Relaxed structures: LaSc3O6

One point defect at a time was put into LaSc3O6: Sc vacancy (site 1 of 3); La vacancy; Cu interstitial. The perfect cell has 40 atoms. Its lattice was held, and the atoms relaxed.

LaSc3O6 (R3), relaxed in HSE06:
{"group": "R3", "cell": {"a": 5.53, "c": 14.345}, "sites": [["La", "3a", 0, 0, 0.2318], ["O", "9b", 0.0118, 0.3631, 0.7585], ["O", "9b", 0.0264, 0.6035, 0.2648], ["Sc", "3a", 0, 0, 0.0019], ["Sc", "3a", 0, 0, 0.4924], ["Sc", "3a", 0, 0, 0.704]]}

A neutral Sc vacancy (site 1 of 3) in LaSc3O6 (R3), 40-atom cell, spin-polarized, relaxed in HSE06:
{"group": "R3", "cell": {"a": 11.061, "c": 14.345}, "sites": [["La", "3a", 0, 0, 0.812], ["La", "9b", 0.1631, 0.826, 0.0984], ["O", "9b", 0.005, 0.326, 0.2424], ["O", "9b", 0.0079, 0.8318, 0.9087], ["O", "9b", 0.008, 0.7104, 0.7324], ["O", "9b", 0.0114, 0.8319, 0.2371], ["O", "9b", 0.0187, 0.2167, 0.7385], ["O", "9b", 0.0321, 0.1538, 0.4005], ["O", "9b", 0.1761, 0.459, 0.7337], ["O", "9b", 0.1772, 0.1555, 0.5694], ["Sc", "3a", 0, 0, 0.2953], ["Sc", "3a", 0, 0, 0.5077], ["Sc", "9b", 0.0053, 0.509, 0.2921], ["Sc", "9b", 0.1631, 0.3354, 0.3299], ["Sc", "9b", 0.1673, 0.8308, 0.846]]}

A neutral Sc vacancy (site 1 of 3) in LaSc3O6 (R3), 40-atom cell, spin-polarized, relaxed in PBEsol:
{"group": "R3", "cell": {"a": 11.024, "c": 14.233}, "sites": [["La", "3a", 0, 0, 0.8125], ["La", "9b", 0.0028, 0.5062, 0.7608], ["O", "9b", 0.0056, 0.327, 0.2423], ["O", "9b", 0.0084, 0.7135, 0.7351], ["O", "9b", 0.0113, 0.8312, 0.2377], ["O", "9b", 0.012, 0.8328, 0.9131], ["O", "9b", 0.0142, 0.2066, 0.7392], ["O", "9b", 0.0294, 0.154, 0.3999], ["O", "9b", 0.1754, 0.6873, 0.2347], ["O", "9b", 0.1803, 0.4627, 0.7334], ["Sc", "3a", 0, 0, 0.2945], ["Sc", "3a", 0, 0, 0.5076], ["Sc", "9b", 0.0045, 0.5065, 0.293], ["Sc", "9b", 0.1647, 0.3364, 0.329], ["Sc", "9b", 0.1688, 0.3386, 0.8443]]}

A neutral Sc vacancy (site 1 of 3) in LaSc3O6 (R3), 40-atom cell, spin-polarized, relaxed in r2SCAN:
{"group": "R3", "cell": {"a": 11.08, "c": 14.339}, "sites": [["La", "3a", 0, 0, 0.8118], ["La", "9b", 0.1617, 0.8275, 0.095], ["O", "9b", 0.0042, 0.3259, 0.2429], ["O", "9b", 0.0075, 0.7123, 0.7338], ["O", "9b", 0.0101, 0.8326, 0.9114], ["O", "9b", 0.0109, 0.8313, 0.2376], ["O", "9b", 0.0167, 0.2134, 0.7389], ["O", "9b", 0.0312, 0.154, 0.4002], ["O", "9b", 0.177, 0.6878, 0.2356], ["O", "9b", 0.1791, 0.4609, 0.7336], ["Sc", "3a", 0, 0, 0.295], ["Sc", "3a", 0, 0, 0.5075], ["Sc", "9b", 0.0052, 0.5083, 0.2921], ["Sc", "9b", 0.1637, 0.3357, 0.3292], ["Sc", "9b", 0.1678, 0.8307, 0.8455]]}

A neutral La vacancy in LaSc3O6 (R3), 40-atom cell, spin-polarized, relaxed in HSE06:
{"group": "R3", "cell": {"a": 11.061, "c": 14.345}, "sites": [["La", "9b", 0.1633, 0.8296, 0.0955], ["O", "9b", 0.0048, 0.824, 0.241], ["O", "9b", 0.0048, 0.3272, 0.2427], ["O", "9b", 0.0104, 0.7153, 0.7361], ["O", "9b", 0.0145, 0.2215, 0.7356], ["O", "9b", 0.0186, 0.8428, 0.9259], ["O", "9b", 0.032, 0.1543, 0.3999], ["O", "9b", 0.172, 0.6834, 0.2353], ["O", "9b", 0.189, 0.0465, 0.0705], ["Sc", "3a", 0, 0, 0.2955], ["Sc", "3a", 0, 0, 0.5085], ["Sc", "3a", 0, 0, 0.9902], ["Sc", "9b", 0.0009, 0.5035, 0.993], ["Sc", "9b", 0.0012, 0.5061, 0.294], ["Sc", "9b", 0.0057, 0.5047, 0.51]]}

A neutral La vacancy in LaSc3O6 (R3), 40-atom cell, spin-polarized, relaxed in PBEsol:
{"group": "R3", "cell": {"a": 11.024, "c": 14.233}, "sites": [["La", "9b", 0.0062, 0.5058, 0.7631], ["O", "9b", 0.0034, 0.3432, 0.9049], ["O", "9b", 0.0071, 0.824, 0.2399], ["O", "9b", 0.0089, 0.7158, 0.7374], ["O", "9b", 0.0191, 0.2331, 0.7329], ["O", "9b", 0.0199, 0.8404, 0.9296], ["O", "9b", 0.0277, 0.1524, 0.3984], ["O", "9b", 0.1723, 0.6846, 0.2337], ["O", "9b", 0.1749, 0.049, 0.0773], ["Sc", "3a", 0, 0, 0.2909], ["Sc", "3a", 0, 0, 0.5061], ["Sc", "3a", 0, 0, 0.9882], ["Sc", "9b", 0.0076, 0.5098, 0.2945], ["Sc", "9b", 0.0102, 0.5053, 0.5078], ["Sc", "9b", 0.1655, 0.336, 0.3297]]}

A neutral La vacancy in LaSc3O6 (R3), 40-atom cell, spin-polarized, relaxed in r2SCAN:
{"group": "R3", "cell": {"a": 11.08, "c": 14.339}, "sites": [["La", "9b", 0.1634, 0.8299, 0.0953], ["O", "9b", 0.0046, 0.3273, 0.2422], ["O", "9b", 0.0048, 0.8239, 0.2411], ["O", "9b", 0.0097, 0.7156, 0.7367], ["O", "9b", 0.0161, 0.2272, 0.7349], ["O", "9b", 0.0181, 0.8423, 0.926], ["O", "9b", 0.0323, 0.1541, 0.4003], ["O", "9b", 0.1723, 0.6838, 0.2353], ["O", "9b", 0.1862, 0.0471, 0.0714], ["Sc", "3a", 0, 0, 0.2942], ["Sc", "3a", 0, 0, 0.5085], ["Sc", "3a", 0, 0, 0.9886], ["Sc", "9b", 0.0002, 0.5017, 0.9941], ["Sc", "9b", 0.0033, 0.5071, 0.2936], ["Sc", "9b", 0.0066, 0.5049, 0.5096]]}

A neutral Cu interstitial in LaSc3O6 (R3), 40-atom cell, spin-polarized, relaxed in HSE06:
41
Lattice="-5.5303 -3.1929 4.7817 -5.5303 3.1929 -4.7817 0 -6.3858 -4.7817" pbc="T T T"
Sc -8.282 -4.815 -7.099
Sc -5.545 -0.056 -7.082
Sc -2.718 -4.807 -7.046
O -6.578 -1.622 -6.256
O -6.433 -5.002 -6.159
O -3.505 -3.193 -6.035
Sc -5.513 -3.253 -5.39
Sc -2.777 -1.617 -4.779
O -7.067 -2.99 -3.976
O -7.734 0.043 -3.896
O -1.718 -6.889 -3.835
O -7.215 -6.819 -3.75
O -10.523 -4.659 -3.81
O -5.014 -4.698 -3.844
O -1.503 -2.896 -3.811
O -4.543 -2.056 -3.814
O -4.285 1.98 -3.711
La -2.731 -4.838 -3.579
La -5.43 0.038 -3.392
La -8.289 -4.826 -3.266
Cu -7.709 -1.607 -2.693
Sc -5.45 -3.249 -2.328
O -3.612 -6.334 -1.484
O -3.629 -3.347 -1.447
O -6.585 -4.701 -1.334
O -6.169 -1.606 -1.298
O -0.744 -1.558 -1.335
O -3.732 0.101 -1.259
O -9.373 0.168 -1.297
O -6.511 -8.13 -1.231
O -9.405 -3.423 -1.139
Sc -5.533 -6.39 -0.566
Sc -2.728 -1.624 -0.577
Sc -8.323 -1.619 -0.387
Sc -2.783 -4.85 -0.329
Sc -5.51 -0.054 -0.045
O -4.486 -5.249 0.872
O -4.257 -1.394 0.932
O -7.794 -3.118 1.057
La -5.495 -3.267 1.464
Sc -5.499 -3.183 4.747

A neutral Cu interstitial in LaSc3O6 (R3), 40-atom cell, spin-polarized, relaxed in PBEsol:
41
Lattice="-5.5119 -3.1823 4.7442 -5.5119 3.1823 -4.7442 0 -6.3646 -4.7442" pbc="T T T"
Sc -8.261 -4.807 -7.041
Sc -2.705 -4.787 -6.985
Sc -5.527 -0.055 -7.025
O -6.555 -1.623 -6.21
O -6.407 -4.989 -6.114
O -3.494 -3.17 -5.982
Sc -5.492 -3.239 -5.361
Sc -2.769 -1.605 -4.733
O -7.041 -2.982 -3.932
O -1.705 -6.884 -3.801
O -10.505 -4.655 -3.782
O -4.991 -4.678 -3.81
O -1.499 -2.876 -3.771
O -4.541 -2.025 -3.788
O -7.736 0.036 -3.848
O -7.192 -6.79 -3.708
O -4.262 1.994 -3.673
La -2.71 -4.828 -3.558
La -5.416 0.063 -3.348
La -8.278 -4.801 -3.225
Cu -7.629 -1.587 -2.674
Sc -5.435 -3.241 -2.316
O -3.608 -6.317 -1.482
O -3.618 -3.334 -1.442
O -6.557 -4.683 -1.314
O -6.197 -1.604 -1.281
O -0.746 -1.555 -1.329
O -9.337 0.111 -1.327
O -3.733 0.094 -1.253
O -6.477 -8.106 -1.229
O -9.315 -3.378 -1.184
Sc -5.514 -6.371 -0.57
Sc -2.727 -1.619 -0.587
Sc -8.293 -1.604 -0.368
Sc -2.777 -4.838 -0.32
Sc -5.498 -0.047 -0.028
O -4.451 -5.258 0.894
O -4.251 -1.389 0.926
O -7.781 -3.105 1.058
La -5.478 -3.268 1.431
Sc -5.481 -3.181 4.698

A neutral Cu interstitial in LaSc3O6 (R3), 40-atom cell, spin-polarized, relaxed in r2SCAN:
41
Lattice="-5.5401 -3.1986 4.7797 -5.5401 3.1986 -4.7797 0 -6.3971 -4.7797" pbc="T T T"
Sc -8.295 -4.832 -7.093
Sc -5.56 -0.05 -7.08
Sc -2.72 -4.813 -7.044
O -6.442 -5.009 -6.155
O -6.589 -1.619 -6.239
O -3.512 -3.194 -6.036
Sc -5.521 -3.256 -5.398
Sc -2.782 -1.619 -4.777
O -7.07 -2.996 -3.966
O -7.764 0.038 -3.876
O -1.713 -6.912 -3.831
O -10.567 -4.676 -3.807
O -5.021 -4.709 -3.838
O -1.513 -2.895 -3.804
O -4.547 -2.058 -3.81
O -7.227 -6.83 -3.749
O -4.286 2.003 -3.711
La -2.731 -4.853 -3.57
La -5.429 0.053 -3.41
La -8.32 -4.833 -3.276
Cu -7.659 -1.604 -2.694
Sc -5.462 -3.262 -2.33
O -3.617 -6.356 -1.472
O -3.647 -3.354 -1.43
O -6.592 -4.71 -1.325
O -6.194 -1.624 -1.278
O -0.752 -1.563 -1.335
O -3.741 0.1 -1.265
O -9.383 0.152 -1.303
O -6.517 -8.145 -1.244
O -9.417 -3.41 -1.145
Sc -5.544 -6.404 -0.574
Sc -2.739 -1.627 -0.585
Sc -8.339 -1.615 -0.4
Sc -2.793 -4.862 -0.309
Sc -5.521 -0.048 -0.043
O -4.493 -5.277 0.889
O -4.263 -1.383 0.935
O -7.822 -3.12 1.055
La -5.507 -3.269 1.427
Sc -5.513 -3.191 4.732
